Relaxed structures: K2ZnTe2

One point defect at a time was put into K2ZnTe2: K vacancy; Te-on-Zn antisite; Te vacancy. The perfect cell has 30 atoms. Its lattice was held, and the atoms relaxed.

K2ZnTe2 (C2/c), relaxed in r2SCAN:
{"group": "C2/c", "cell": {"a": 10.071, "b": 14.095, "c": 6.946, "beta": 133.6}, "sites": [["K", "8f", 0.184, 0.3591, 0.1841], ["Te", "8f", 0.194, 0.1067, 0.194], ["Zn", "4e", 0, 0, 0.25]]}

K2ZnTe2 (C2/c), relaxed in PBEsol:
{"group": "C2/c", "cell": {"a": 9.974, "b": 13.931, "c": 6.889, "beta": 133.69}, "sites": [["K", "8f", 0.1839, 0.3597, 0.184], ["Te", "8f", 0.194, 0.1074, 0.1939], ["Zn", "4e", 0, 0, 0.25]]}

A neutral K vacancy in K2ZnTe2 (C2/c), 30-atom cell, relaxed in r2SCAN:
29
Lattice="-3.6462 7.0477 -3.4729 -3.6462 -7.0477 -3.4729 -7.2925 0 13.8914" pbc="T T T"
Zn -7.357 -0.129 -5.266
Te -5.933 1.425 -3.493
K -4.899 -1.995 -3.355
Zn -7.313 -0.01 -1.717
K -4.976 1.965 -0.062
K -5.888 -5.046 -0.023
Te -5.937 -1.489 0.026
Te -8.725 1.537 0.009
Te -1.429 1.471 0.008
Te -5.024 5.515 0.033
Zn -7.314 0.022 1.733
K -4.895 -1.946 3.359
K -8.638 -5.03 3.48
Te -8.717 -1.473 3.483
Te -5.876 1.526 3.451
K -9.624 2.012 3.481
K -5.963 5.077 3.476
Zn -7.277 0.025 5.194
K -9.57 -1.982 6.949
Te -13.101 -1.506 6.946
Te -5.852 -1.47 6.909
Te -8.695 1.526 6.934
K -8.647 5.085 6.947
Te -9.555 -5.551 6.978
K -12.331 2.003 6.998
Zn -7.282 0.015 8.672
Te -8.661 -1.496 10.377
K -9.627 1.988 10.436
Zn -7.363 -0.09 12.22

A neutral K vacancy in K2ZnTe2 (C2/c), 30-atom cell, relaxed in PBEsol:
29
Lattice="-3.6063 6.9657 -3.4445 -3.6063 -6.9657 -3.4445 -7.2126 0 13.7779" pbc="T T T"
Zn -7.271 -0.124 -5.221
Te -5.874 1.422 -3.465
K -4.849 -1.958 -3.329
Zn -7.237 -0.01 -1.7
K -4.92 1.93 -0.061
K -5.825 -4.998 -0.024
Te -5.87 -1.483 0.027
Te -8.63 1.531 0.011
Te -1.408 1.472 0.01
Te -4.968 5.439 0.033
Zn -7.236 0.02 1.718
K -4.839 -1.913 3.329
Te -5.813 1.519 3.421
K -5.896 5.026 3.445
K -8.544 -4.98 3.451
Te -8.622 -1.467 3.455
K -9.521 1.979 3.453
Zn -7.198 0.025 5.15
Te -9.456 -5.48 6.923
K -9.464 -1.952 6.894
Te -12.952 -1.497 6.888
Te -5.787 -1.464 6.85
Te -8.6 1.518 6.877
K -12.195 1.971 6.942
K -8.554 5.033 6.892
Zn -7.202 0.012 8.596
Te -8.565 -1.488 10.294
K -9.522 1.956 10.353
Zn -7.278 -0.085 12.123

A neutral Te-on-Zn antisite in K2ZnTe2 (C2/c), 30-atom cell, relaxed in r2SCAN:
30
Lattice="-3.6462 7.0477 -3.4729 -3.6462 -7.0477 -3.4729 -7.2925 0 13.8914" pbc="T T T"
Zn -7.388 -0.131 -5.329
Te -5.824 1.548 -3.881
K -5.172 -1.996 -3.526
Te -6.711 0.623 -1.341
Te -5.216 5.374 -0.348
K -2.386 -1.988 -0.152
Te -1.349 1.533 -0.098
K -5.898 -5.395 0.185
Te -5.95 -1.763 0.242
Te -8.961 1.584 0.322
K -4.561 2.241 0.565
Zn -7.345 -0.018 1.874
K -5.888 5.167 3.256
K -8.793 -5.018 3.484
Te -8.781 -1.514 3.518
K -4.969 -1.982 3.59
Te -5.925 1.496 3.56
K -9.664 2.018 3.642
Zn -7.364 -0.038 5.263
K -12.3 1.995 6.731
Te -13.157 -1.52 6.815
Te -9.551 -5.546 6.873
K -8.656 5.058 6.889
K -9.665 -1.998 6.951
Te -5.909 -1.511 6.964
Te -8.772 1.499 6.962
Zn -7.353 -0.018 8.672
Te -8.8 -1.499 10.37
K -9.622 2.021 10.409
Zn -7.308 -0.028 12.068

A neutral Te-on-Zn antisite in K2ZnTe2 (C2/c), 30-atom cell, relaxed in PBEsol:
30
Lattice="-3.6063 6.9657 -3.4445 -3.6063 -6.9657 -3.4445 -7.2126 0 13.7779" pbc="T T T"
Zn -7.299 -0.119 -5.282
Te -5.765 1.547 -3.845
K -5.108 -1.964 -3.498
Te -6.651 0.611 -1.325
Te -5.147 5.316 -0.325
K -2.361 -1.949 -0.133
Te -1.319 1.533 -0.097
K -5.844 -5.338 0.194
Te -5.896 -1.762 0.238
Te -8.879 1.579 0.322
K -4.507 2.208 0.554
Zn -7.258 -0.01 1.838
K -5.829 5.115 3.227
K -8.707 -4.97 3.452
Te -8.678 -1.508 3.477
Te -5.863 1.492 3.526
K -4.911 -1.948 3.556
K -9.556 1.982 3.613
Zn -7.284 -0.041 5.213
K -12.162 1.959 6.676
Te -9.443 -5.474 6.814
Te -13.012 -1.512 6.764
K -8.556 5.006 6.83
K -9.557 -1.971 6.892
Te -5.846 -1.509 6.903
Te -8.676 1.487 6.905
Zn -7.273 -0.024 8.602
Te -8.706 -1.498 10.29
K -9.516 1.987 10.326
Zn -7.226 -0.031 11.966

A neutral Te vacancy in K2ZnTe2 (C2/c), 30-atom cell, relaxed in r2SCAN:
29
Lattice="-3.6462 7.0477 -3.4729 -3.6462 -7.0477 -3.4729 -7.2925 0 13.8914" pbc="T T T"
Zn -7.156 0.098 -4.703
K -4.962 -2.094 -3.445
Te -4.91 -5.53 -3.276
Zn -7.209 0.073 -2.201
Te -5.9 -1.456 -0.193
Te -8.646 1.48 -0.238
K -6.144 -5.135 -0.029
K -4.983 1.934 0.021
Te -5.322 5.325 -0.05
K -2.328 -1.846 0.097
Zn -7.329 -0.011 1.574
K -5.962 5.08 3.329
K -8.645 -5.076 3.428
K -5.112 -2.034 3.386
Te -8.736 -1.492 3.388
Te -5.992 1.489 3.417
K -9.573 1.992 3.384
Zn -7.341 -0.018 5.179
Te -5.933 -1.502 6.949
Te -9.489 -5.574 7
K -9.575 -1.992 6.967
Te -8.719 1.491 6.989
K -12.252 2.003 6.961
K -8.631 5.052 6.983
Te -13.123 -1.441 7.145
Zn -7.287 -0.007 8.723
Te -8.697 -1.448 10.544
K -9.361 2.08 10.54
Zn -7.224 -0.002 12.316

A neutral Te vacancy in K2ZnTe2 (C2/c), 30-atom cell, relaxed in PBEsol:
29
Lattice="-3.6063 6.9657 -3.4445 -3.6063 -6.9657 -3.4445 -7.2126 0 13.7779" pbc="T T T"
Zn -7.075 0.098 -4.675
K -4.904 -2.064 -3.415
Te -4.851 -5.464 -3.24
Zn -7.123 0.081 -2.182
Te -5.843 -1.442 -0.202
Te -8.543 1.474 -0.247
K -6.078 -5.082 -0.029
K -4.921 1.909 0.02
Te -5.261 5.262 -0.048
K -2.304 -1.831 0.107
Zn -7.251 -0.008 1.56
K -5.896 5.033 3.29
K -8.55 -5.024 3.396
K -5.056 -2 3.356
Te -8.642 -1.479 3.356
Te -5.934 1.484 3.387
K -9.471 1.964 3.355
Zn -7.265 -0.018 5.138
Te -9.385 -5.505 6.947
K -9.473 -1.965 6.912
Te -5.87 -1.493 6.891
Te -8.623 1.48 6.935
K -12.116 1.974 6.908
K -8.537 4.996 6.924
Te -12.986 -1.431 7.101
Zn -7.208 -0.009 8.654
Te -8.598 -1.442 10.462
K -9.259 2.048 10.458
Zn -7.145 -0.006 12.216
